Relaxed structures: Zn2PN3

Biaxial strain was applied to Zn2PN3 in the (001) plane. Positive strain is tensile. The atoms and the rest of the lattice relaxed, so that the only stress is the imposed one.

Zn2PN3 (Cmc21), -1% biaxial strain in the (001) plane, relaxed in HSE06 (VASP):
{"group": "Cmc2_1", "cell": {"a": 9.268, "b": 5.409, "c": 4.95}, "sites": [["N", "4a", 0, 0.3826, 0.3304], ["N", "8b", 0.1442, 0.1963, 0.9046], ["P", "4a", 0, 0.3409, 0.9869], ["Zn", "8b", 0.1644, 0.1599, 0.5014]]}

Zn2PN3 (Cmc21), -1% biaxial strain in the (001) plane, relaxed in PBEsol (Quantum ESPRESSO):
{"group": "Cmc2_1", "cell": {"a": 9.205, "b": 5.376, "c": 4.969}, "sites": [["N", "4a", 0, 0.3786, 0.3323], ["N", "8b", 0.1462, 0.194, 0.9019], ["P", "4a", 0, 0.3398, 0.987], ["Zn", "8b", 0.1641, 0.1603, 0.5031]]}

Zn2PN3 (Cmc21), -1% biaxial strain in the (001) plane, relaxed in r2SCAN (VASP):
{"group": "Cmc2_1", "cell": {"a": 9.243, "b": 5.397, "c": 4.956}, "sites": [["N", "4a", 0, 0.381, 0.6686], ["N", "8b", 0.1448, 0.1957, 0.0963], ["P", "4a", 0, 0.3404, 0.0131], ["Zn", "8b", 0.1642, 0.1599, 0.4982]]}

Zn2PN3 (Cmc21), +1% biaxial strain in the (001) plane, relaxed in HSE06 (VASP):
{"group": "Cmc2_1", "cell": {"a": 9.455, "b": 5.518, "c": 4.892}, "sites": [["N", "4a", 0, 0.3846, 0.6665], ["N", "8b", 0.1427, 0.198, 0.0931], ["P", "4a", 0, 0.3412, 0.0125], ["Zn", "8b", 0.1653, 0.1585, 0.5027]]}

Zn2PN3 (Cmc21), +1% biaxial strain in the (001) plane, relaxed in PBEsol (Quantum ESPRESSO):
{"group": "Cmc2_1", "cell": {"a": 9.391, "b": 5.485, "c": 4.91}, "sites": [["N", "4a", 0, 0.3806, 0.6644], ["N", "8b", 0.1448, 0.1956, 0.0958], ["P", "4a", 0, 0.3398, 0.0125], ["Zn", "8b", 0.1652, 0.1589, 0.5012]]}

Zn2PN3 (Cmc21), +1% biaxial strain in the (001) plane, relaxed in r2SCAN (VASP):
{"group": "Cmc2_1", "cell": {"a": 9.429, "b": 5.506, "c": 4.897}, "sites": [["N", "4a", 0, 0.3832, 0.6657], ["N", "8b", 0.1434, 0.197, 0.0941], ["P", "4a", 0, 0.3405, 0.0125], ["Zn", "8b", 0.1655, 0.1588, 0.5022]]}

Zn2PN3 (Cmc21), +2% biaxial strain in the (001) plane, relaxed in HSE06 (VASP):
{"group": "Cmc2_1", "cell": {"a": 9.548, "b": 5.573, "c": 4.862}, "sites": [["N", "4a", 0, 0.3858, 0.3347], ["N", "8b", 0.142, 0.1988, 0.908], ["P", "4a", 0, 0.3414, 0.9877], ["Zn", "8b", 0.1658, 0.1579, 0.4955]]}

Zn2PN3 (Cmc21), +2% biaxial strain in the (001) plane, relaxed in PBEsol (Quantum ESPRESSO):
{"group": "Cmc2_1", "cell": {"a": 9.484, "b": 5.539, "c": 4.881}, "sites": [["N", "4a", 0, 0.3817, 0.3371], ["N", "8b", 0.1441, 0.1964, 0.9053], ["P", "4a", 0, 0.34, 0.9877], ["Zn", "8b", 0.1657, 0.1581, 0.4969]]}

Zn2PN3 (Cmc21), +2% biaxial strain in the (001) plane, relaxed in r2SCAN (VASP):
{"group": "Cmc2_1", "cell": {"a": 9.523, "b": 5.56, "c": 4.869}, "sites": [["N", "4a", 0, 0.3844, 0.6647], ["N", "8b", 0.1427, 0.1978, 0.0931], ["P", "4a", 0, 0.3407, 0.0125], ["Zn", "8b", 0.1659, 0.1582, 0.5036]]}

Zn2PN3 (Cmc21), +2% biaxial strain in the (001) plane, other dimensions held, relaxed in HSE06 (VASP):
{"group": "Cmc2_1", "cell": {"a": 9.548, "b": 5.573, "c": 4.921}, "sites": [["N", "4a", 0, 0.3858, 0.3322], ["N", "8b", 0.1421, 0.1988, 0.9072], ["P", "4a", 0, 0.3417, 0.9868], ["Zn", "8b", 0.1657, 0.1578, 0.498]]}

Zn2PN3 (Cmc21), +2% biaxial strain in the (001) plane, other dimensions held, relaxed in PBEsol (Quantum ESPRESSO):
{"group": "Cmc2_1", "cell": {"a": 9.484, "b": 5.539, "c": 4.939}, "sites": [["N", "4a", 0, 0.3816, 0.3346], ["N", "8b", 0.1442, 0.1964, 0.9046], ["P", "4a", 0, 0.3403, 0.9869], ["Zn", "8b", 0.1656, 0.1581, 0.4993]]}

Zn2PN3 (Cmc21), +2% biaxial strain in the (001) plane, other dimensions held, relaxed in r2SCAN (VASP):
{"group": "Cmc2_1", "cell": {"a": 9.523, "b": 5.56, "c": 4.925}, "sites": [["N", "4a", 0, 0.3842, 0.6668], ["N", "8b", 0.1427, 0.1979, 0.0938], ["P", "4a", 0, 0.3411, 0.0132], ["Zn", "8b", 0.1659, 0.1579, 0.5016]]}
